Relaxed structures: CsLiCu2Br4

Films of CsLiCu2Br4 were cut with (001), (010) or (100) faces. Each has the bulk's composition, and bare surfaces. Indices refer to the conventional cell of the ordered crystal (I222). The in-plane lattice was held at the bulk's, and all atoms relaxed.

CsLiCu2Br4 (I222), relaxed in HSE06:
{"group": "I222", "cell": {"a": 6.745, "b": 8.661, "c": 9.327}, "sites": [["Br", "8k", 0.2318, 0.1579, 0.3409], ["Cs", "2a", 0, 0, 0], ["Cu", "4j", 0, 0.5, 0.1446], ["Li", "2c", 0, 0, 0.5]]}

The (001) surface of CsLiCu2Br4 (I222), 13.5 Å film, relaxed in HSE06:
24
Lattice="6.7438 0 0 0 8.6659 0 0 0 25.0102" pbc="T T F"
Br 1.624 1.44 6.411
Br 5.119 7.226 6.411
Cu 3.372 0 6.48
Li 0 0 7.776
Cs 3.372 4.333 7.949
Cu 3.372 0 9.152
Br 5.188 1.369 9.313
Br 1.556 7.297 9.313
Br 1.808 2.964 11.031
Br 4.936 5.702 11.031
Cu 0 4.333 11.158
Cs 0 0 12.505
Li 3.372 4.333 12.505
Cu 0 4.333 13.852
Br 4.936 2.964 13.979
Br 1.808 5.702 13.979
Br 1.556 1.369 15.698
Br 5.188 7.297 15.698
Cu 3.372 0 15.858
Cs 3.372 4.333 17.061
Li 0 0 17.235
Cu 3.372 0 18.53
Br 5.119 1.44 18.599
Br 1.624 7.226 18.599

The (001) surface of CsLiCu2Br4 (I222), 13.5 Å film, relaxed in PBEsol:
24
Lattice="6.5611 0 0 0 8.3397 0 0 0 25.0102" pbc="T T F"
Br 1.556 1.408 6.533
Br 5.005 6.932 6.533
Cu 3.281 0 6.754
Li 0 0 7.953
Cs 3.281 4.17 8.025
Cu 3.281 0 9.247
Br 5.043 1.385 9.483
Br 1.518 6.955 9.483
Br 1.762 2.794 11.015
Br 4.799 5.546 11.015
Cu 0 4.17 11.249
Cs 0 0 12.505
Li 3.281 4.17 12.505
Cu 0 4.17 13.761
Br 4.799 2.794 13.995
Br 1.762 5.546 13.995
Br 1.518 1.385 15.528
Br 5.043 6.955 15.528
Cu 3.281 0 15.763
Cs 3.281 4.17 16.986
Li 0 0 17.057
Cu 3.281 0 18.256
Br 5.005 1.408 18.478
Br 1.556 6.932 18.478

The (001) surface of CsLiCu2Br4 (I222), 13.5 Å film, relaxed in r2SCAN:
24
Lattice="6.6759 0 0 0 8.4654 0 0 0 25.0102" pbc="T T F"
Br 1.583 1.4 6.488
Br 5.093 7.065 6.488
Cu 3.338 0 6.702
Li 0 0 7.911
Cs 3.338 4.233 7.955
Cu 3.338 0 9.216
Br 5.125 1.385 9.435
Br 1.551 7.08 9.435
Br 1.789 2.862 11.014
Br 4.887 5.604 11.014
Cu 0 4.233 11.238
Cs 0 0 12.505
Li 3.338 4.233 12.505
Cu 0 4.233 13.773
Br 4.887 2.862 13.997
Br 1.789 5.604 13.997
Br 1.551 1.385 15.575
Br 5.125 7.08 15.575
Cu 3.338 0 15.794
Li 0 0 17.099
Cs 3.338 4.233 17.055
Cu 3.338 0 18.308
Br 5.093 1.4 18.522
Br 1.583 7.065 18.522

The (010) surface of CsLiCu2Br4 (I222), 12.5 Å film, relaxed in HSE06:
24
Lattice="9.339 0 0 0 6.7438 0 0 0 24.0971" pbc="T T F"
Br 7.705 1.875 6.338
Br 1.634 4.869 6.338
Li 0 3.372 7.582
Cu 7.973 0.088 7.7
Cu 1.366 6.656 7.7
Cs 4.67 3.372 7.802
Br 1.451 1.768 9.009
Br 7.888 4.976 9.009
Br 6.161 1.56 10.689
Br 3.178 5.184 10.689
Cs 0 0 12.049
Li 4.67 0 12.049
Cu 3.313 3.372 12.049
Cu 6.026 3.372 12.049
Br 3.178 1.56 13.409
Br 6.161 5.184 13.409
Br 7.888 1.768 15.088
Br 1.451 4.976 15.088
Cs 4.67 3.372 16.295
Cu 1.366 0.088 16.397
Cu 7.973 6.656 16.397
Li 0 3.372 16.515
Br 1.634 1.875 17.759
Br 7.705 4.869 17.759

The (010) surface of CsLiCu2Br4 (I222), 12.5 Å film, relaxed in PBEsol:
24
Lattice="9.0317 0 0 0 6.5611 0 0 0 24.0971" pbc="T T F"
Br 7.507 1.759 6.542
Br 1.525 4.802 6.542
Li 0 3.281 7.855
Cs 4.516 3.281 7.886
Cu 7.775 0.064 7.979
Cu 1.257 6.497 7.979
Br 1.5 1.757 9.273
Br 7.532 4.804 9.273
Br 5.997 1.524 10.663
Br 3.035 5.037 10.663
Cs 0 0 12.049
Li 4.516 0 12.049
Cu 3.262 3.281 12.049
Cu 5.77 3.281 12.049
Br 3.035 1.524 13.435
Br 5.997 5.037 13.435
Br 7.532 1.757 14.824
Br 1.5 4.804 14.824
Cu 1.257 0.064 16.118
Cu 7.775 6.497 16.118
Li 0 3.281 16.242
Cs 4.516 3.281 16.211
Br 1.525 1.759 17.555
Br 7.507 4.802 17.555

The (010) surface of CsLiCu2Br4 (I222), 12.5 Å film, relaxed in r2SCAN:
24
Lattice="9.1473 0 0 0 6.6759 0 0 0 24.0971" pbc="T T F"
Br 7.634 1.775 6.493
Br 1.514 4.901 6.493
Li 0 3.338 7.805
Cs 4.574 3.338 7.808
Cu 7.88 0.041 7.914
Cu 1.267 6.634 7.914
Br 1.51 1.794 9.217
Br 7.638 4.882 9.217
Br 6.05 1.555 10.664
Br 3.097 5.121 10.664
Cs 0 0 12.049
Li 4.574 0 12.049
Cu 3.308 3.338 12.049
Cu 5.839 3.338 12.049
Br 3.097 1.555 13.433
Br 6.05 5.121 13.433
Br 7.638 1.794 14.88
Br 1.51 4.882 14.88
Cu 1.267 0.041 16.183
Cu 7.88 6.634 16.183
Li 0 3.338 16.292
Cs 4.574 3.338 16.289
Br 1.514 1.775 17.605
Br 7.634 4.901 17.605

The (100) surface of CsLiCu2Br4 (I222), 9.8 Å film, relaxed in HSE06:
24
Lattice="8.6659 0 0 0 9.339 0 0 0 22.6035" pbc="T T F"
Br 5.842 1.349 6.166
Br 2.824 7.99 6.166
Li 4.333 0 7.689
Cs 4.333 4.67 7.876
Cu 6.778 2.12 8.035
Cu 1.888 7.219 8.035
Br 3.064 1.484 9.395
Br 5.602 7.855 9.395
Br 7.141 3.156 9.992
Br 1.525 6.183 9.992
Cs 0 0 11.302
Cu 4.333 1.378 11.302
Li 0 4.67 11.302
Cu 4.333 7.961 11.302
Br 1.525 3.156 12.611
Br 7.141 6.183 12.611
Br 5.602 1.484 13.208
Br 3.064 7.855 13.208
Cu 1.888 2.12 14.568
Cu 6.778 7.219 14.568
Cs 4.333 4.67 14.728
Li 4.333 0 14.915
Br 2.824 1.349 16.438
Br 5.842 7.99 16.438

The (100) surface of CsLiCu2Br4 (I222), 9.8 Å film, relaxed in PBEsol:
24
Lattice="8.3397 0 0 0 9.0317 0 0 0 22.6035" pbc="T T F"
Br 5.749 1.258 6.222
Br 2.591 7.774 6.222
Li 4.17 0 7.729
Cs 4.17 4.516 7.847
Cu 6.435 1.989 8.18
Cu 1.905 7.043 8.18
Br 2.904 1.432 9.417
Br 5.436 7.6 9.417
Br 6.706 3.043 10.107
Br 1.634 5.989 10.107
Cs 0 0 11.302
Cu 4.17 1.266 11.302
Li 0 4.516 11.302
Cu 4.17 7.765 11.302
Br 1.634 3.043 12.497
Br 6.706 5.989 12.497
Br 5.436 1.432 13.186
Br 2.904 7.6 13.186
Cu 1.905 1.989 14.424
Cu 6.435 7.043 14.424
Cs 4.17 4.516 14.756
Li 4.17 0 14.874
Br 2.591 1.258 16.381
Br 5.749 7.774 16.381

The (100) surface of CsLiCu2Br4 (I222), 9.8 Å film, relaxed in r2SCAN:
24
Lattice="8.4654 0 0 0 9.1473 0 0 0 22.6035" pbc="T T F"
Br 5.842 1.234 6.189
Br 2.623 7.913 6.189
Li 4.233 0 7.703
Cs 4.233 4.574 7.758
Cu 6.582 2.013 8.124
Cu 1.884 7.134 8.124
Br 2.962 1.459 9.402
Br 5.503 7.688 9.402
Br 6.86 3.113 10.039
Br 1.605 6.034 10.039
Cs 0 0 11.302
Cu 4.233 1.28 11.302
Li 0 4.574 11.302
Cu 4.233 7.868 11.302
Br 1.605 3.113 12.564
Br 6.86 6.034 12.564
Br 5.503 1.459 13.202
Br 2.962 7.688 13.202
Cu 1.884 2.013 14.48
Cu 6.582 7.134 14.48
Cs 4.233 4.574 14.846
Li 4.233 0 14.9
Br 2.623 1.234 16.414
Br 5.842 7.913 16.414
